Relaxed structures from a DFT study of interstitial As in ZrO2 (Pca21)

They can include metastable forms and reference structures, such as a clean host or a free molecule. Learned potentials proposed many of the starting structures, and made any amorphous part.

A periodic cell (AsO64Zr32, charge -3), relaxed in r2SCAN:
97
Lattice="10.5722 0 0 5.2861 -10.1442 0 5.2861 0 -10.1948" pbc="T T T"
Zr 16.05 -9.001 -10.165
Zr 8.084 -1.211 -10.17
Zr 13.354 -1.248 -10.192
Zr 18.802 -6.324 -10.11
O 10.241 -6.732 -9.716
O 19.825 -10.063 -9.018
O 17.243 -5.252 -8.997
O 12.077 -5.16 -8.98
O 14.654 -4.923 -8.965
O 9.2 -4.579 -8.982
O 14.684 -9.997 -8.902
O 6.756 -0.191 -8.934
O 12.004 -0.245 -8.878
O 6.006 -2.857 -8.367
O 11.283 -2.927 -8.357
O 13.963 -2.211 -8.351
O 16.517 -8.063 -8.266
O 13.851 -7.282 -8.332
O 8.613 -2.104 -8.26
O 8.323 -6.972 -8.101
Zr 10.383 -5.908 -7.796
Zr 15.745 -6.283 -7.708
Zr 7.701 -3.853 -7.67
Zr 13.131 -3.875 -7.679
Zr 13.192 -9.064 -7.57
Zr 18.429 -8.93 -7.627
As 10.758 -8.311 -7.602
Zr 10.472 -1.22 -7.637
Zr 5.164 -1.085 -7.635
O 6.526 -5.277 -6.425
O 11.84 -5.273 -6.428
O 9.192 -4.899 -6.376
O 14.5 -4.894 -6.438
O 11.843 -0.204 -6.354
O 9.119 -10.091 -6.293
O 14.542 -10.006 -6.315
O 6.67 -0.426 -6.29
O 15.253 -7.265 -5.865
O 12.551 -2.924 -5.819
O 4.622 -2.228 -5.809
O 9.935 -2.218 -5.772
O 7.375 -8.025 -5.732
O 7.306 -2.981 -5.726
O 12.711 -8.108 -5.63
Zr 13.404 -6.276 -5.214
Zr 16.082 -8.985 -5.106
Zr 8.139 -6.281 -5.061
Zr 5.488 -3.902 -5.14
Zr 10.77 -3.933 -5.098
Zr 13.395 -1.242 -5.059
Zr 10.858 -8.974 -4.997
Zr 8.147 -1.221 -5.04
O 10.028 -7.09 -4.932
O 6.718 -5.288 -3.882
O 12.019 -5.286 -3.887
O 14.642 -4.873 -3.893
O 14.715 -9.962 -3.779
O 9.38 -9.938 -3.763
O 9.323 -4.81 -3.818
O 6.759 -0.218 -3.768
O 12.026 -0.228 -3.803
O 13.911 -7.221 -3.488
O 6.061 -7.964 -3.361
O 11.321 -2.921 -3.279
O 6.001 -2.919 -3.245
O 3.385 -2.213 -3.231
O 8.655 -2.209 -3.216
O 11.385 -8.071 -2.971
O 8.497 -7.171 -2.957
Zr 5.093 -6.296 -2.681
Zr 10.398 -6.34 -2.66
Zr 13.065 -3.956 -2.571
Zr 7.783 -3.936 -2.579
Zr 7.755 -9 -2.504
Zr 5.168 -1.181 -2.531
Zr 10.437 -1.226 -2.511
Zr 13.24 -8.856 -2.424
O 14.827 -7.742 -1.422
O 6.528 -5.344 -1.357
O 11.808 -5.314 -1.366
O 3.922 -4.969 -1.342
O 9.18 -4.925 -1.302
O 1.217 -0.204 -1.268
O 9.129 -0.009 -1.265
O 9.148 -9.988 -1.231
O 6.519 -0.231 -1.222
O 7.233 -2.976 -0.732
O 1.972 -2.925 -0.737
O 9.884 -2.279 -0.718
O 4.61 -2.216 -0.698
O 7.165 -8.008 -0.645
O 9.898 -7.278 -0.629
O 12.578 -8.053 -0.448
Zr 8.107 -6.295 -0.062
Zr 5.468 -3.95 -0.102
Zr 10.759 -3.978 -0.068
Zr 5.338 -8.842 -0.014

A periodic cell (AsO64Zr32, charge -1), relaxed in r2SCAN:
97
Lattice="10.5722 0 0 5.2861 -10.1442 0 5.2861 0 -10.1948" pbc="T T T"
Zr 10.654 -3.843 -10.155
Zr 18.666 -6.316 -10.099
Zr 15.964 -4.004 -10.149
As 15.371 -7.198 -9.844
O 14.592 -10.041 -8.976
O 19.934 -9.982 -8.979
O 6.668 -0.225 -8.985
O 9.336 -4.915 -8.884
O 14.49 -4.729 -8.858
O 11.952 -0.29 -8.918
O 11.918 -5.243 -8.847
O 17.301 -5.212 -8.814
O 11.259 -7.953 -8.466
O 13.961 -7.247 -8.474
O 5.952 -2.897 -8.352
O 8.611 -2.22 -8.407
O 11.215 -2.907 -8.293
O 13.876 -2.139 -8.288
O 8.568 -7.203 -8.188
Zr 13.035 -9.014 -7.78
Zr 18.291 -8.96 -7.666
Zr 5.094 -1.203 -7.678
Zr 10.407 -6.262 -7.606
Zr 7.768 -3.868 -7.598
Zr 13.021 -3.869 -7.583
Zr 10.381 -1.195 -7.617
Zr 15.674 -6.198 -7.469
O 16.437 -8.123 -7.427
O 9.147 -9.928 -6.457
O 14.41 -9.942 -6.438
O 11.833 -0.271 -6.379
O 6.526 -0.188 -6.443
O 6.526 -5.272 -6.274
O 11.758 -5.241 -6.293
O 14.419 -4.855 -6.32
O 9.152 -4.845 -6.345
O 12.518 -7.888 -6.175
O 9.848 -7.232 -5.846
O 7.193 -2.854 -5.792
O 12.498 -2.865 -5.759
O 9.821 -2.151 -5.802
O 4.587 -2.142 -5.772
O 7.396 -8.074 -5.471
O 15.05 -7.143 -5.509
Zr 10.762 -8.941 -5.254
Zr 16.057 -8.881 -5.212
Zr 8.115 -6.238 -5.053
Zr 5.414 -3.888 -5.061
Zr 10.716 -3.837 -5.066
Zr 8.079 -1.115 -5.102
Zr 13.359 -1.13 -5.146
Zr 13.206 -6.379 -4.96
O 11.64 -7.561 -3.965
O 9.349 -9.892 -3.911
O 14.617 -9.904 -3.914
O 11.964 -0.18 -3.852
O 6.639 -0.062 -3.872
O 6.718 -5.244 -3.769
O 11.982 -5.117 -3.751
O 9.351 -4.865 -3.828
O 14.608 -4.858 -3.766
O 5.983 -2.873 -3.26
O 3.33 -2.166 -3.276
O 8.595 -2.145 -3.273
O 5.95 -7.955 -3.202
O 8.718 -7.221 -3.188
O 11.252 -2.828 -3.234
O 13.843 -7.183 -2.971
Zr 10.525 -6.333 -2.653
Zr 5.084 -1.176 -2.693
Zr 7.74 -8.923 -2.632
Zr 10.381 -1.098 -2.627
Zr 5.082 -6.236 -2.538
Zr 7.779 -3.86 -2.535
Zr 13.058 -3.85 -2.521
Zr 12.887 -8.885 -2.439
O 10.952 -8.22 -1.851
O 9.085 -10.069 -1.368
O 6.68 -0.499 -1.403
O 14.456 -9.932 -1.344
O 6.405 -5.185 -1.274
O 9.126 -4.928 -1.309
O 1.214 -0.187 -1.317
O 11.767 -5.443 -1.19
O 3.814 -4.849 -1.213
O 7.252 -7.916 -0.768
O 12.469 -2.964 -0.691
O 9.874 -2.234 -0.72
O 4.599 -2.135 -0.72
O 4.614 -7.189 -0.628
O 7.261 -2.994 -0.597
O 12.713 -8.243 -0.19
Zr 10.772 -9.497 -0.146
Zr 5.422 -8.959 -0.067
Zr 2.725 -1.244 -0.056
Zr 7.858 -6.097 -0.041
Zr 8.187 -1.248 -0.029

A periodic cell (AsO64Zr32, charge +1), relaxed in r2SCAN:
97
Lattice="10.5722 0 0 5.2861 -10.1442 0 5.2861 0 -10.1948" pbc="T T T"
Zr 8.086 -1.163 -10.167
Zr 13.328 -1.167 -10.182
O 11.944 -5.179 -8.964
O 17.263 -5.217 -8.953
O 14.62 -4.705 -8.967
O 6.464 -0.237 -8.979
O 14.679 -9.971 -8.889
O 19.837 -9.878 -8.934
O 9.305 -4.837 -8.939
O 11.969 -0.135 -8.9
O 11.142 -7.72 -8.764
O 8.495 -7.203 -8.351
O 13.819 -6.888 -8.351
O 11.277 -2.891 -8.395
O 16.299 -7.964 -8.274
O 5.978 -2.909 -8.306
O 8.61 -2.143 -8.346
O 13.847 -2.143 -8.337
As 11.771 -9.026 -7.655
Zr 10.332 -6.155 -7.673
Zr 15.752 -6 -7.729
Zr 13.046 -3.91 -7.667
Zr 18.337 -8.965 -7.618
Zr 7.767 -3.834 -7.626
Zr 10.455 -1.271 -7.611
Zr 5.014 -1.217 -7.625
Zr 14.262 -8.544 -7.403
O 6.53 -5.294 -6.374
O 11.795 -5.305 -6.397
O 9.155 -4.91 -6.381
O 14.468 -4.909 -6.389
O 9.096 -10.023 -6.342
O 11.824 -0.239 -6.343
O 14.594 -10.1 -6.201
O 6.506 -0.586 -6.175
O 15.164 -7.353 -5.922
O 9.88 -7.303 -5.892
O 9.858 -2.306 -5.853
O 7.238 -8.002 -5.763
O 12.485 -2.936 -5.825
O 4.512 -2.285 -5.816
O 12.634 -8.025 -5.745
O 7.288 -3.033 -5.719
Zr 10.763 -9.044 -5.138
Zr 8.123 -6.292 -5.106
Zr 13.364 -6.252 -5.095
Zr 5.468 -3.906 -5.089
Zr 10.737 -3.944 -5.096
Zr 13.376 -1.256 -5.086
Zr 16.127 -9.045 -4.967
Zr 8.098 -1.263 -5.046
O 9.387 -9.995 -3.82
O 6.705 -5.314 -3.828
O 12.005 -5.287 -3.823
O 9.36 -4.928 -3.827
O 14.628 -4.897 -3.838
O 6.744 -0.194 -3.759
O 12.027 -0.224 -3.795
O 14.67 -9.995 -3.749
O 11.281 -7.962 -3.287
O 8.661 -7.286 -3.29
O 13.951 -7.279 -3.334
O 5.988 -2.902 -3.27
O 11.283 -2.913 -3.27
O 6.01 -7.985 -3.232
O 3.357 -2.204 -3.241
O 8.655 -2.241 -3.233
Zr 13.049 -8.949 -2.575
Zr 5.11 -6.253 -2.581
Zr 7.759 -3.927 -2.568
Zr 13.056 -3.894 -2.558
Zr 7.813 -8.971 -2.546
Zr 10.412 -6.283 -2.543
Zr 5.14 -1.2 -2.542
Zr 10.408 -1.24 -2.526
O 14.393 -9.978 -1.282
O 6.481 -5.26 -1.294
O 11.795 -5.25 -1.283
O 3.869 -4.864 -1.287
O 9.138 -4.883 -1.292
O 1.233 -0.201 -1.299
O 6.503 -0.193 -1.255
O 9.159 -9.939 -1.242
O 7.198 -7.948 -0.796
O 4.473 -7.274 -0.839
O 12.46 -7.938 -0.717
O 9.828 -7.253 -0.696
O 7.203 -2.876 -0.745
O 1.938 -2.848 -0.716
O 4.558 -2.149 -0.692
O 9.854 -2.148 -0.678
Zr 5.352 -8.981 -0.192
Zr 10.737 -8.972 -0.053
Zr 8.02 -6.237 -0.05
Zr 13.357 -6.237 -0.032
Zr 5.443 -3.873 -0.044
Zr 10.738 -3.843 -0.043

A periodic cell (AsO64Zr32, charge +3), relaxed in r2SCAN:
97
Lattice="10.5722 0 0 5.2861 -10.1442 0 5.2861 0 -10.1948" pbc="T T T"
Zr 10.648 -8.978 -10.154
Zr 13.306 -5.848 -10.164
Zr 10.694 -3.808 -10.184
Zr 13.46 -1.255 -10.179
Zr 16.403 -9.06 -10.091
As 13.686 -8.569 -10.141
Zr 8.059 -1.31 -10.098
O 14.834 -10.02 -8.913
O 19.985 -9.973 -8.876
O 17.283 -5.279 -8.927
O 11.949 -5.152 -8.881
O 9.358 -4.878 -8.918
O 14.631 -4.803 -8.931
O 12.17 -0.178 -8.867
O 6.707 -0.28 -8.833
O 11.294 -7.94 -8.416
O 8.682 -7.272 -8.406
O 6.044 -2.903 -8.393
O 11.318 -2.825 -8.387
O 8.677 -2.235 -8.379
O 16.658 -7.963 -8.301
O 13.837 -7.142 -8.318
O 13.97 -2.19 -8.331
Zr 15.69 -6.268 -7.676
Zr 13.002 -8.964 -7.559
Zr 10.421 -6.253 -7.638
Zr 7.769 -3.927 -7.632
Zr 13.063 -3.836 -7.585
Zr 5.166 -1.221 -7.614
Zr 10.464 -1.202 -7.585
Zr 18.442 -8.929 -7.544
O 14.414 -9.978 -6.365
O 6.516 -5.301 -6.375
O 11.804 -5.256 -6.358
O 9.162 -4.896 -6.366
O 14.466 -4.879 -6.376
O 11.811 -0.185 -6.362
O 9.183 -9.987 -6.315
O 6.502 -0.169 -6.321
O 9.845 -7.291 -5.865
O 15.127 -7.287 -5.888
O 12.469 -7.947 -5.802
O 7.22 -2.896 -5.827
O 12.495 -2.883 -5.801
O 4.582 -2.22 -5.795
O 9.858 -2.195 -5.804
O 7.252 -8 -5.723
Zr 10.721 -8.954 -5.057
Zr 15.981 -8.973 -5.146
Zr 8.097 -6.251 -5.099
Zr 13.399 -6.251 -5.126
Zr 5.459 -3.921 -5.118
Zr 10.723 -3.89 -5.1
Zr 8.086 -1.201 -5.086
Zr 13.399 -1.213 -5.094
O 11.955 -0.242 -3.854
O 9.333 -9.969 -3.778
O 14.643 -9.954 -3.814
O 6.713 -5.258 -3.811
O 11.976 -5.29 -3.829
O 9.349 -4.882 -3.832
O 14.632 -4.883 -3.83
O 6.71 -0.184 -3.804
O 5.982 -7.941 -3.341
O 8.706 -7.268 -3.299
O 13.943 -7.261 -3.306
O 6.019 -2.863 -3.281
O 3.367 -2.19 -3.251
O 11.286 -7.97 -3.217
O 11.283 -2.905 -3.249
O 8.656 -2.171 -3.248
Zr 7.695 -8.955 -2.782
Zr 13.101 -8.971 -2.587
Zr 5.123 -6.246 -2.558
Zr 10.457 -6.227 -2.624
Zr 7.773 -3.862 -2.587
Zr 13.059 -3.904 -2.59
Zr 5.157 -1.213 -2.575
Zr 10.437 -1.176 -2.542
O 11.797 -5.313 -1.269
O 6.473 -5.168 -1.27
O 3.87 -4.852 -1.274
O 9.215 -4.884 -1.311
O 6.58 -0.265 -1.26
O 1.244 -0.055 -1.265
O 14.442 -9.958 -1.248
O 9.079 -9.742 -1.197
O 7.244 -7.663 -0.958
O 12.547 -7.926 -0.754
O 4.602 -7.264 -0.752
O 1.966 -2.909 -0.746
O 7.284 -2.941 -0.682
O 9.94 -2.174 -0.704
O 4.583 -2.092 -0.736
O 9.715 -7.415 -0.393
Zr 13.426 -6.214 -0.002
Zr 10.789 -3.893 -0.008

A periodic cell (AsO64Zr32, charge +5), relaxed in r2SCAN:
97
Lattice="10.5722 0 0 5.2861 -10.1442 0 5.2861 0 -10.1948" pbc="T T T"
Zr 16.041 -8.966 -10.17
Zr 10.696 -8.894 -10.186
Zr 10.731 -3.884 -10.156
Zr 8.06 -1.233 -10.179
O 14.641 -9.996 -8.892
O 19.966 -9.924 -8.871
O 17.321 -5.276 -8.874
O 9.305 -4.874 -8.886
O 14.753 -4.929 -8.909
O 11.989 -0.25 -8.929
O 6.69 -0.096 -8.916
O 12.258 -5.258 -8.832
O 8.472 -7.468 -8.609
O 6.045 -2.755 -8.555
O 14.024 -2.151 -8.559
O 16.466 -8.023 -8.383
O 13.768 -7.31 -8.372
O 11.365 -2.896 -8.411
O 8.626 -2.208 -8.411
O 11.239 -7.57 -8.243
Zr 10.393 -1.275 -7.661
Zr 5.121 -1.175 -7.663
Zr 13.144 -9.218 -7.633
Zr 18.254 -9.098 -7.647
Zr 15.705 -6.295 -7.586
Zr 7.589 -3.807 -7.578
Zr 13.166 -3.616 -7.604
As 12.437 -6.433 -7.475
Zr 9.621 -6.33 -7.462
O 13.722 -5.461 -6.616
O 11.278 -5.365 -6.563
O 5.967 -4.962 -6.373
O 6.471 -0.079 -6.363
O 9.086 -10.102 -6.326
O 14.418 -10.059 -6.32
O 11.735 -0.251 -6.337
O 12.468 -7.716 -6.159
O 8.583 -5.089 -6.242
O 14.84 -2.521 -6.187
O 17.672 -7.872 -6.023
O 9.704 -2.381 -5.972
O 12.366 -2.922 -5.875
O 6.99 -2.673 -5.9
O 15.074 -7.37 -5.777
O 9.631 -7.441 -5.727
Zr 10.671 -9.014 -5.061
Zr 16.052 -8.968 -5.088
Zr 13.31 -1.253 -5.08
Zr 10.643 -3.891 -5.048
Zr 8.1 -1.23 -5.031
Zr 5.375 -3.682 -4.903
Zr 7.915 -6.506 -4.732
Zr 13.392 -6.543 -4.673
O 12.053 -5.187 -3.861
O 14.675 -5.032 -3.897
O 9.392 -10.014 -3.782
O 14.703 -9.992 -3.787
O 9.421 -5.017 -3.796
O 6.724 -0.153 -3.804
O 12.063 -0.153 -3.775
O 6.747 -5.117 -3.739
O 11.681 -7.743 -3.635
O 6.336 -7.725 -3.508
O 3.63 -2.387 -3.535
O 11.421 -2.788 -3.428
O 8.806 -2.285 -3.399
O 6.185 -2.74 -3.262
O 8.882 -7.409 -3.145
O 14.233 -7.438 -3.118
Zr 10.548 -6.274 -2.551
Zr 13.105 -3.858 -2.593
Zr 13.093 -9.042 -2.496
Zr 5.258 -6.214 -2.485
Zr 7.863 -3.826 -2.489
Zr 5.165 -1.177 -2.482
Zr 10.492 -1.197 -2.533
Zr 7.803 -9.016 -2.448
O 11.862 -5.223 -1.294
O 3.931 -4.851 -1.324
O 9.257 -4.886 -1.307
O 6.55 -0.174 -1.267
O 9.165 -10.004 -1.222
O 14.495 -9.922 -1.234
O 6.591 -5.234 -1.185
O 1.208 -0.129 -1.235
O 12.427 -7.882 -0.889
O 12.484 -2.806 -0.903
O 9.828 -2.247 -0.854
O 7.19 -7.899 -0.749
O 9.895 -7.277 -0.713
O 4.612 -7.201 -0.701
O 7.208 -2.856 -0.739
O 4.557 -2.239 -0.747
Zr 8.202 -6.217 -0.139
Zr 13.359 -6.212 -0.09
Zr 8.129 -1.175 -0.057
Zr 10.752 -3.898 -0.01

A periodic cell (AsO64Zr32, charge -2, atomic moments summing to 0.7 μB), relaxed in r2SCAN:
97
Lattice="10.5722 0 0 5.2861 -10.1442 0 5.2861 0 -10.1948" pbc="T T T"
Zr 16.05 -9.001 -10.181
Zr 8.086 -1.221 -10.179
Zr 13.377 -1.24 -10.176
Zr 18.813 -6.34 -10.106
O 10.244 -6.796 -9.68
O 17.258 -5.284 -8.988
O 12.082 -5.152 -8.99
O 14.656 -4.915 -8.962
O 9.194 -4.584 -9.004
O 14.705 -10.022 -8.911
O 19.875 -9.914 -8.928
O 6.748 -0.196 -8.941
O 12.016 -0.249 -8.874
O 13.864 -7.302 -8.375
O 5.997 -2.868 -8.358
O 11.278 -2.938 -8.36
O 16.508 -8.063 -8.275
O 13.967 -2.163 -8.346
O 8.607 -2.106 -8.256
O 8.386 -7.038 -8.057
Zr 10.388 -5.837 -7.806
Zr 15.732 -6.281 -7.707
Zr 7.694 -3.855 -7.666
Zr 13.138 -3.856 -7.684
Zr 13.236 -9.106 -7.619
Zr 18.348 -8.947 -7.601
Zr 10.474 -1.239 -7.625
Zr 5.177 -1.095 -7.615
As 10.855 -8.227 -7.526
O 6.516 -5.278 -6.424
O 11.84 -5.242 -6.434
O 9.188 -4.885 -6.379
O 14.49 -4.89 -6.439
O 9.12 -10.061 -6.291
O 14.529 -10.008 -6.305
O 6.666 -0.416 -6.298
O 11.821 -0.2 -6.344
O 15.221 -7.279 -5.888
O 12.62 -8.061 -5.762
O 12.547 -2.905 -5.833
O 4.624 -2.217 -5.81
O 9.928 -2.217 -5.766
O 7.335 -8.023 -5.712
O 7.297 -2.98 -5.727
Zr 13.394 -6.27 -5.229
Zr 16.058 -8.981 -5.082
Zr 8.136 -6.284 -5.067
Zr 5.485 -3.902 -5.137
Zr 10.768 -3.925 -5.087
Zr 13.393 -1.235 -5.055
Zr 10.823 -9 -4.973
Zr 8.139 -1.229 -5.033
O 10.013 -7.104 -4.926
O 6.713 -5.292 -3.887
O 12.019 -5.294 -3.89
O 14.634 -4.885 -3.895
O 14.704 -9.978 -3.76
O 9.368 -9.95 -3.753
O 9.32 -4.813 -3.823
O 6.755 -0.217 -3.771
O 12.019 -0.235 -3.801
O 13.917 -7.275 -3.543
O 6.051 -7.973 -3.343
O 11.325 -2.928 -3.271
O 6.002 -2.926 -3.241
O 3.386 -2.223 -3.236
O 8.659 -2.212 -3.206
O 11.386 -8.077 -2.98
O 8.488 -7.167 -2.957
Zr 5.091 -6.294 -2.694
Zr 10.395 -6.344 -2.662
Zr 13.07 -3.966 -2.57
Zr 7.787 -3.942 -2.582
Zr 7.758 -9 -2.511
Zr 5.172 -1.192 -2.525
Zr 10.442 -1.238 -2.509
Zr 13.235 -8.866 -2.418
O 14.818 -7.729 -1.43
O 6.528 -5.336 -1.359
O 11.818 -5.324 -1.365
O 3.929 -4.992 -1.338
O 9.186 -4.915 -1.3
O 1.224 -0.203 -1.272
O 14.441 -10.138 -1.227
O 9.151 -9.99 -1.231
O 6.532 -0.232 -1.223
O 7.167 -8.007 -0.652
O 9.903 -7.28 -0.651
O 1.977 -2.934 -0.735
O 7.241 -2.942 -0.728
O 9.898 -2.27 -0.694
O 4.606 -2.217 -0.705
O 12.574 -8.052 -0.454
Zr 5.355 -8.852 -0.065
Zr 8.117 -6.295 -0.068
Zr 10.77 -3.988 -0.069
Zr 5.48 -3.937 -0.12

A periodic cell (AsO64Zr32, atomic moments summing to 0.8 μB), relaxed in r2SCAN:
97
Lattice="10.5722 0 0 5.2861 -10.1442 0 5.2861 0 -10.1948" pbc="T T T"
Zr 18.646 -6.2 -10.135
Zr 10.73 -3.874 -10.143
As 10.916 -6.619 -9.948
O 19.932 -9.956 -8.937
O 14.653 -9.935 -8.94
O 17.268 -5.254 -8.911
O 12.095 -5.142 -8.859
O 14.68 -4.898 -8.917
O 6.715 -0.219 -8.926
O 12.01 -0.179 -8.93
O 9.246 -4.665 -8.797
O 16.551 -7.963 -8.365
O 13.908 -7.255 -8.358
O 11.292 -2.824 -8.355
O 13.94 -2.166 -8.377
O 8.567 -7.204 -8.309
O 5.978 -2.872 -8.348
O 8.617 -2.096 -8.313
O 11.203 -8.1 -7.959
Zr 18.339 -8.957 -7.66
Zr 13.051 -8.95 -7.621
Zr 15.716 -6.248 -7.638
Zr 7.738 -3.831 -7.628
Zr 13.085 -3.828 -7.611
Zr 5.132 -1.162 -7.636
Zr 10.411 -1.149 -7.648
Zr 10.3 -6.216 -7.482
O 9.167 -9.933 -6.379
O 14.46 -9.924 -6.363
O 6.493 -5.229 -6.373
O 14.436 -4.866 -6.379
O 11.815 -0.172 -6.379
O 11.773 -5.234 -6.33
O 9.106 -4.871 -6.29
O 6.546 -0.23 -6.349
O 7.231 -7.944 -5.847
O 15.173 -7.218 -5.802
O 7.228 -2.856 -5.783
O 12.512 -2.863 -5.785
O 4.567 -2.17 -5.84
O 9.883 -2.162 -5.796
O 12.572 -7.982 -5.729
O 9.849 -7.227 -5.693
Zr 10.782 -8.956 -5.123
Zr 16.038 -8.939 -5.118
Zr 8.06 -6.266 -5.052
Zr 13.366 -6.227 -5.121
Zr 10.732 -3.862 -5.063
Zr 5.46 -3.843 -5.124
Zr 8.111 -1.153 -5.098
Zr 13.387 -1.156 -5.097
O 6.702 -5.219 -3.854
O 14.623 -4.825 -3.857
O 9.389 -9.952 -3.848
O 14.655 -9.92 -3.818
O 12.009 -5.25 -3.799
O 9.357 -4.865 -3.789
O 6.739 -0.163 -3.811
O 11.989 -0.184 -3.837
O 6.064 -7.902 -3.354
O 13.936 -7.228 -3.325
O 6.01 -2.871 -3.287
O 3.359 -2.166 -3.261
O 8.649 -2.171 -3.272
O 11.303 -7.958 -3.247
O 8.646 -7.23 -3.224
O 11.293 -2.898 -3.239
Zr 5.119 -6.212 -2.726
Zr 7.826 -8.975 -2.573
Zr 10.44 -6.242 -2.556
Zr 7.786 -3.876 -2.551
Zr 5.162 -1.169 -2.568
Zr 10.409 -1.193 -2.591
Zr 13.09 -8.921 -2.545
Zr 13.074 -3.874 -2.527
O 6.517 -5.226 -1.378
O 9.236 -10 -1.307
O 14.478 -10.004 -1.286
O 11.803 -5.257 -1.258
O 3.869 -4.941 -1.281
O 9.172 -4.874 -1.264
O 1.285 -0.32 -1.31
O 6.56 -0.184 -1.279
O 4.571 -7.481 -1.019
O 7.416 -8.206 -0.752
O 12.562 -7.935 -0.692
O 9.926 -7.264 -0.727
O 1.983 -2.923 -0.667
O 7.228 -2.889 -0.722
O 4.594 -2.212 -0.736
O 9.883 -2.188 -0.722
Zr 5.523 -9.199 -0.034
Zr 10.767 -8.976 -0.014
Zr 8.193 -6.307 -0.002
Zr 10.736 -3.887 -0.003
Zr 2.87 -1.2 -0.014
Zr 8.093 -1.203 -0.019

A periodic cell (AsO64Zr32, charge +4, atomic moments summing to 0.9 μB), relaxed in r2SCAN:
97
Lattice="10.5722 0 0 5.2861 -10.1442 0 5.2861 0 -10.1948" pbc="T T T"
Zr 16.042 -8.963 -10.186
Zr 10.712 -8.913 -10.17
Zr 10.744 -3.891 -10.178
O 6.651 -0.237 -8.951
O 14.608 -9.977 -8.93
O 19.913 -9.962 -8.912
O 12.192 -5.277 -8.877
O 17.302 -5.296 -8.892
O 14.726 -4.991 -8.947
O 9.299 -4.847 -8.896
O 11.969 -0.224 -8.942
O 8.528 -7.387 -8.527
O 5.981 -2.835 -8.502
O 13.937 -2.19 -8.504
O 16.474 -8.009 -8.381
O 13.768 -7.337 -8.365
O 11.32 -2.851 -8.447
O 8.599 -2.186 -8.397
O 11.244 -7.939 -8.287
Zr 13.055 -9.265 -7.691
Zr 18.271 -9.045 -7.682
Zr 5.075 -1.21 -7.7
Zr 10.375 -1.22 -7.68
Zr 15.689 -6.29 -7.601
Zr 7.594 -3.836 -7.601
As 12.445 -6.488 -7.475
Zr 9.828 -6.255 -7.455
Zr 13.001 -3.63 -7.509
O 13.685 -5.459 -6.599
O 11.206 -4.919 -6.541
O 9.125 -10.02 -6.358
O 14.414 -10.008 -6.35
O 5.927 -4.947 -6.4
O 6.475 -0.182 -6.375
O 11.757 -0.22 -6.364
O 8.519 -5.187 -6.328
O 12.51 -7.846 -6.075
O 14.874 -2.446 -6.121
O 17.709 -7.912 -5.991
O 9.725 -2.297 -5.983
O 7.066 -2.753 -5.851
O 12.378 -2.799 -5.791
O 9.743 -7.359 -5.712
O 15.104 -7.322 -5.743
Zr 10.718 -9.008 -5.111
Zr 16.045 -8.968 -5.11
Zr 8.106 -1.211 -5.073
Zr 13.363 -1.157 -5.081
Zr 10.623 -3.759 -4.948
Zr 5.386 -3.682 -4.914
Zr 7.935 -6.501 -4.779
Zr 13.379 -6.554 -4.661
O 12.047 -5.174 -3.87
O 14.669 -5.018 -3.888
O 9.403 -9.977 -3.807
O 14.685 -9.981 -3.797
O 6.741 -5.135 -3.771
O 9.392 -5.006 -3.827
O 6.726 -0.151 -3.816
O 12.046 -0.146 -3.786
O 11.667 -7.749 -3.588
O 6.311 -7.746 -3.491
O 3.608 -2.346 -3.495
O 8.853 -2.323 -3.452
O 11.442 -2.787 -3.285
O 6.185 -2.746 -3.258
O 8.86 -7.387 -3.15
O 14.204 -7.419 -3.082
Zr 10.537 -6.256 -2.582
Zr 13.125 -3.868 -2.576
Zr 13.091 -9.051 -2.485
Zr 7.801 -9.003 -2.459
Zr 5.261 -6.227 -2.497
Zr 7.858 -3.839 -2.53
Zr 5.163 -1.163 -2.507
Zr 10.47 -1.168 -2.51
O 9.181 -10.003 -1.253
O 11.876 -5.267 -1.303
O 3.953 -4.863 -1.314
O 9.263 -4.875 -1.332
O 6.547 -0.187 -1.274
O 14.486 -9.955 -1.247
O 6.608 -5.25 -1.224
O 1.236 -0.153 -1.25
O 12.475 -7.931 -0.815
O 1.95 -2.884 -0.813
O 7.221 -2.878 -0.763
O 4.575 -2.239 -0.764
O 9.843 -2.239 -0.813
O 7.215 -7.923 -0.738
O 9.908 -7.273 -0.735
O 4.641 -7.207 -0.681
Zr 8.207 -6.209 -0.149
Zr 13.382 -6.224 -0.058
Zr 10.752 -3.93 -0.012
Zr 2.794 -1.253 -0.012
Zr 8.109 -1.2 -0.037
